Relaxed structures: MnPSe3

Sheets with different numbers of (0001) layers were taken from layered MnPSe3, stacked as in the bulk. Indices refer to the conventional cell of the ordered crystal (R-3). Each sheet stands free in vacuum, and its atoms and in-plane lattice relaxed.

MnPSe3 (R-3), spin-polarized, not the ground state, relaxed in rev-vdW-DF2 (VASP):
{"group": "R-3", "cell": {"a": 6.307, "c": 19.639}, "sites": [["Mn", "6c", 0, 0, 0.167], ["P", "6c", 0, 0, 0.4429], ["Se", "18f", 0.0013, 0.3451, 0.5854]]}

MnPSe3 (R-3), spin-polarized, not the ground state, relaxed in LDA (CP2K):
{"group": "R-3", "cell": {"a": 6.191, "c": 19.182}, "sites": [["Mn", "6c", 0, 0, 0.1672], ["P", "6c", 0, 0, 0.4423], ["Se", "18f", 0.0017, 0.6523, 0.5855]]}

A sheet of MnPSe3 (R-3), 1 layer, spin-polarized, not the ground state, relaxed in rev-vdW-DF2 (VASP):
10
Lattice="6.2975 0 0 -3.1487 5.4538 0 0 0 16.353" pbc="T T F"
Se 4.231 0.056 6.495
Se 1.082 1.762 6.495
Se 4.133 3.636 6.495
P 0 3.636 7.057
Mn 0 0 8.177
Mn 3.149 1.818 8.177
P 0 3.636 9.296
Se 2.067 0.056 9.858
Se 5.215 1.762 9.858
Se 2.164 3.636 9.858

A sheet of MnPSe3 (R-3), 1 layer, spin-polarized, not the ground state, relaxed in LDA (CP2K):
10
Lattice="6.1753 0 0 -3.0877 5.348 0 0 0 16.353" pbc="T T F"
Se 4.162 0.078 6.531
Se 1.074 1.704 6.531
Se 4.026 3.565 6.531
P 0 3.565 7.07
Mn 0 0 8.177
Mn 3.088 1.783 8.177
P 0 3.565 9.283
Se 2.013 0.078 9.822
Se 5.101 1.704 9.822
Se 2.149 3.565 9.822

A sheet of MnPSe3 (R-3), 2 layers, spin-polarized, not the ground state, relaxed in rev-vdW-DF2 (VASP):
20
Lattice="6.3014 0 0 -3.1507 5.4572 0 0 0 22.8993" pbc="T T F"
Se 4.234 0.054 6.491
Se 1.08 1.763 6.491
Se 4.138 3.64 6.491
P 0 3.638 7.056
Mn 0 0 8.174
Mn 3.151 1.819 8.164
P 0 3.638 9.295
Se 2.07 0.066 9.848
Se 5.209 1.759 9.848
Se 2.173 3.632 9.848
Se 4.128 0.006 13.051
Se 1.092 1.879 13.051
Se 4.232 3.572 13.051
P 0 0 13.604
Mn 3.151 1.819 14.735
Mn 0 3.638 14.725
P 0 0 15.844
Se -1.08 1.875 16.409
Se 2.067 3.584 16.409
Se -0.987 5.455 16.409

A sheet of MnPSe3 (R-3), 2 layers, spin-polarized, not the ground state, relaxed in LDA (CP2K):
20
Lattice="6.1848 0 0 -3.0924 5.3562 0 0 0 22.8993" pbc="T T F"
Se 4.17 0.077 6.61
Se 1.074 1.706 6.61
Se 4.033 3.573 6.61
P 0 3.571 7.144
Mn 3.092 1.785 8.248
Mn 0 0 8.257
P 0 3.571 9.357
Se 2.021 0.085 9.895
Se 5.101 1.708 9.895
Se 2.156 3.564 9.895
Se 4.029 0.007 13.004
Se 1.084 1.863 13.004
Se 4.164 3.486 13.004
P 0 0 13.542
Mn 0 3.571 14.643
Mn 3.092 1.785 14.651
P 0 0 15.755
Se -1.074 1.864 16.289
Se 2.015 3.494 16.289
Se -0.941 5.354 16.289
